Relaxed structures: IrPt7

One point defect at a time was put into IrPt7: Ir vacancy; Pt vacancy (next to 12 Pt); Ir-on-Pt antisite (next to 2 Ir and 10 Pt). The perfect cell has 32 atoms. Its lattice was held, and the atoms relaxed.

IrPt7 (Fm-3m), relaxed in r2SCAN:
{"group": "Fm-3m", "cell": {"a": 7.856}, "sites": [["Ir", "4a", 0, 0, 0], ["Pt", "4b", 0, 0, 0.5], ["Pt", "24d", 0, 0.25, 0.25]]}

IrPt7 (Fm-3m), relaxed in r2SCAN+SOC:
{"group": "Fm-3m", "cell": {"a": 7.859}, "sites": [["Ir", "4a", 0, 0, 0], ["Pt", "4b", 0, 0, 0.5], ["Pt", "24d", 0, 0.25, 0.25]]}

A neutral Ir vacancy in IrPt7 (Fm-3m), 32-atom cell, relaxed in r2SCAN:
{"group": "Pm-3m", "cell": {"a": 7.856}, "sites": [["Ir", "3c", 0, 0.5, 0.5], ["Pt", "1b", 0.5, 0.5, 0.5], ["Pt", "3d", 0, 0, 0.5], ["Pt", "12i", 0, 0.2477, 0.2477], ["Pt", "12j", 0.2489, 0.2489, 0.5]]}

A neutral Ir vacancy in IrPt7 (Fm-3m), 32-atom cell, relaxed in PBEsol:
{"group": "Pm-3m", "cell": {"a": 7.814}, "sites": [["Ir", "3c", 0, 0.5, 0.5], ["Pt", "1b", 0.5, 0.5, 0.5], ["Pt", "3d", 0, 0, 0.5], ["Pt", "12i", 0, 0.2477, 0.2477], ["Pt", "12j", 0.2489, 0.2489, 0.5]]}

A neutral Pt vacancy (next to 12 Pt) in IrPt7 (Fm-3m), 32-atom cell, relaxed in r2SCAN:
{"group": "Pm-3m", "cell": {"a": 7.856}, "sites": [["Ir", "1a", 0, 0, 0], ["Ir", "3c", 0, 0.5, 0.5], ["Pt", "3d", 0, 0, 0.5], ["Pt", "12i", 0, 0.2518, 0.2518], ["Pt", "12j", 0.2564, 0.2564, 0.5]]}

A neutral Pt vacancy (next to 12 Pt) in IrPt7 (Fm-3m), 32-atom cell, relaxed in PBEsol:
{"group": "Pm-3m", "cell": {"a": 7.814}, "sites": [["Ir", "1a", 0, 0, 0], ["Ir", "3c", 0, 0.5, 0.5], ["Pt", "3d", 0, 0, 0.5], ["Pt", "12i", 0, 0.2516, 0.2516], ["Pt", "12j", 0.256, 0.256, 0.5]]}

A neutral Ir-on-Pt antisite (next to 2 Ir and 10 Pt) in IrPt7 (Fm-3m), 32-atom cell, relaxed in r2SCAN:
{"group": "Cmmm", "cell": {"a": 11.109, "b": 11.109, "c": 7.856}, "sites": [["Ir", "2b", 0, 0.5, 0], ["Ir", "4h", 0.2492, 0.5, 0.5], ["Ir", "4i", 0, 0.2539, 0], ["Pt", "2a", 0, 0, 0], ["Pt", "2c", 0, 0.5, 0.5], ["Pt", "2d", 0, 0, 0.5], ["Pt", "4e", 0.25, 0.25, 0], ["Pt", "4f", 0.25, 0.25, 0.5], ["Pt", "4g", 0.2485, 0.5, 0], ["Pt", "4j", 0, 0.2506, 0.5], ["Pt", "16r", 0.1242, 0.376, 0.2482], ["Pt", "16r", 0.125, 0.1252, 0.2495]]}

A neutral Ir-on-Pt antisite (next to 2 Ir and 10 Pt) in IrPt7 (Fm-3m), 32-atom cell, relaxed in PBEsol:
{"group": "Cmmm", "cell": {"a": 11.051, "b": 11.051, "c": 7.814}, "sites": [["Ir", "2b", 0, 0.5, 0], ["Ir", "4h", 0.2495, 0.5, 0.5], ["Ir", "4i", 0, 0.2534, 0], ["Pt", "2a", 0, 0, 0], ["Pt", "2c", 0, 0.5, 0.5], ["Pt", "2d", 0, 0, 0.5], ["Pt", "4e", 0.25, 0.25, 0], ["Pt", "4f", 0.25, 0.25, 0.5], ["Pt", "4g", 0.2486, 0.5, 0], ["Pt", "4j", 0, 0.2505, 0.5], ["Pt", "16r", 0.1243, 0.3759, 0.2485], ["Pt", "16r", 0.125, 0.1251, 0.2495]]}

A neutral Ir-on-Pt antisite (next to 2 Ir and 10 Pt) in IrPt7 (Fm-3m), 32-atom cell, relaxed in r2SCAN+SOC:
{"group": "Cmmm", "cell": {"a": 11.115, "b": 11.115, "c": 7.859}, "sites": [["Ir", "2b", 0, 0.5, 0], ["Ir", "4h", 0.2494, 0.5, 0.5], ["Ir", "4i", 0, 0.2531, 0], ["Pt", "2a", 0, 0, 0], ["Pt", "2c", 0, 0.5, 0.5], ["Pt", "2d", 0, 0, 0.5], ["Pt", "4e", 0.25, 0.25, 0], ["Pt", "4f", 0.25, 0.25, 0.5], ["Pt", "4g", 0.2484, 0.5, 0], ["Pt", "4j", 0, 0.2505, 0.5], ["Pt", "16r", 0.1243, 0.3759, 0.2484], ["Pt", "16r", 0.125, 0.1252, 0.2495]]}
